Computed properties of MgLa2SiO6 (R-3)

MgLa2SiO6 was modelled from MgLa2GeO6 (R3) by replacing Ge by Si.

Method
Structure relaxed by r2SCAN in our DFT code. Also run on that structure: the hybrid HSE06 (our DFT code) and RPA@r2SCAN (VASP). Relaxed separately: PBEsol (VASP).

Computing times, on virtual CPUs of a shared AMD EPYC server
Method | k-points | One run
r2SCAN (our DFT code) | 6×6×6 | 28 s on 1 CPU
PBEsol (VASP) | 6×6×6 | not given
r2SCAN+D3(BJ) (our DFT code) | 6×6×6 | 15 s on 1 CPU
DD-r2SCANH (our DFT code) | 4×4×4 | 58 s on 1 CPU
HSE06 (our DFT code) | 3×3×3 | 26 s on 1 CPU
RPA@r2SCAN (VASP) | n/a | not given
HSE06+BSE (VASP) | 5×5×5 | not given
One run is the wall time to compute the 10-atom cell from scratch, at fixed geometry with those k-points, plus any analysis of its bands, orbitals and charges, which differs between methods. One run of DD-r2SCANH (our DFT code) leaves out the run for its permittivity. Semilocal runs correct the energies, forces and stresses of HSE06 (our DFT code) for a coarse k-mesh, and a single run's time leaves them out. The time of a method with +BSE in its name includes its semilocal bands and screening, but not the run whose gap it borrows. The RPA's time for a cell covers about twenty starts of its program, on the primitive cell and several k-meshes, which count as one run.

The RPA's numerical error is about 5 meV per atom in a crystal with a clear gap and 15 in one without, or at times three times that, so it doesn't resolve smaller differences. The HSE06 k-mesh is coarse, which can put its gap about 0.05 eV off.

Structure
The crystal is trigonal (R-3). Its primitive cell in extended XYZ format, in Å:
10
Lattice="2.6996 1.5586 4.3811 -2.6996 1.5586 4.3811 0 -3.1172 4.3811" pbc="T T T"
O -1.161 2.217 6.477
O -1.339 -2.114 6.477
O 2.501 -0.103 6.477
O -1.36 0.556 8.794
O 0.199 -1.456 8.794
O 1.161 0.9 8.794
Mg 0 0 3.254
Si 0 0 9.826
La 0 0 13.109
La 0 0 6.543

Stability
At 0 K, r2SCAN finds no imaginary vibration at the zone centre, though the machine-learned potential SevenNet-l3i5 finds it unstable against strain.

Properties
Band gap (eV): r2SCAN gives 4.45, HSE06 gives 5.42, PBEsol gives 4.02
Formation energy (eV/atom): r2SCAN gives −3.440, PBEsol gives −3.306, RPA@r2SCAN gives −3.448
Volume per atom (Å³): r2SCAN gives 11.06, PBEsol gives 10.94
Mean static permittivity: r2SCAN gives 24.6, PBEsol gives 24.7
Bulk modulus (GPa): PBEsol gives 178
Harmonic-mean electron mass (m_e): r2SCAN gives 0.888, HSE06 gives 0.650, PBEsol gives 0.956

In r2SCAN the gap is indirect; the valence edge is mainly O p; the conduction edge is mainly La d. Excitons were added by the Bethe-Salpeter equation (HSE06+BSE, in VASP), on PBEsol bands moved rigidly to the gap of HSE06. The equation's k-mesh and limited bands can put its refractive index 5% off, or 10% near the absorption edge. HSE06's gap is often 1 to 3 eV too narrow in a wide-gap crystal, and about 1 eV in a thin film, which puts the excitons too low by as much, and an index up to 15% too high. In HSE06+BSE, the mean refractive index at 589 nm is 2.14.